Computed properties of Pb5SnS4Se2 (P1)

The starting structure is that of PbS (Fm-3m), with 1/3 of the S replaced by Se and 1/6 of the Pb replaced by Sn in one ordered arrangement.

How was it computed?
PBEsol: plane-wave DFT (our DFT code), gave the structure
PET-OMat-S: machine-learned potential, relaxed for itself
r2SCAN: meta-GGA DFT (VASP), at the PBEsol geometry
AM05: plane-wave DFT (VASP), at the PBEsol geometry

Computing times, on virtual CPUs of a shared Intel Xeon (Granite Rapids) server
Method | k-points | One run
PBEsol (our DFT code) | 6×3×3 | 4.5 min on 1 CPU
AM05 (VASP) | 6×3×3 | not given
r2SCAN (VASP) | 6×3×3 | not given
PET-OMat-S | n/a | under 1 s on 1 CPU
One run is the wall time to compute the 12-atom cell from scratch, at fixed geometry with those k-points, plus any analysis of its bands, orbitals and charges, which differs between methods.

The relaxed crystal lies within 0.1 Å of the higher symmetry Cm. In a test of crystals so near a higher symmetry, about one in twenty had stopped over 1 meV per atom short of its minimum. Spin-orbit coupling is left out of the properties listed below, though the crystal holds Pb. The formation energy's elemental references include the S8 molecule. A review of the runs doubts the band gap from PBEsol (our DFT code), AM05 (VASP) and r2SCAN (VASP), as the k-mesh, or the interpolation on it, may be too coarse.

Where are the atoms?
The crystal is triclinic (P1). Its primitive cell in POSCAR format:
Pb5SnS4Se2
1.0
-4.2008 0.0003 0
0.0013 -8.4031 0.0006
2.0978 2.1024 8.9126
S Se Sn Pb
4 2 1 5
Direct
0.8365 0.9187 0.6683
0.1635 0.5812 0.3247
0.5033 0.2579 0.9981
0.1672 0.083 0.3318
0.5027 0.7459 0.9987
0.8367 0.4188 0.6688
0.9996 0.4926 0.0076
0.9994 0.0056 0.0029
0.3299 0.6719 0.6612
0.6653 0.8335 0.3376
0.6619 0.3302 0.3315
0.3338 0.1607 0.6687

Sn has 3 S at 2.83 to 2.89 and 3 Se at 2.98 to 3.03 Å.

What does the calculation predict?
Property | Method and value
Band gap (eV) | r2SCAN gives 0.25, AM05 gives 0.02
Formation energy (eV/atom) | PBEsol gives −0.536, PET-OMat-S gives −0.531
Volume per atom (Å³) | PBEsol gives 26.22, PET-OMat-S gives 27.73

What is known of its stability?
At 0 K, PET-OMat-S finds a vibration that is very soft or unstable.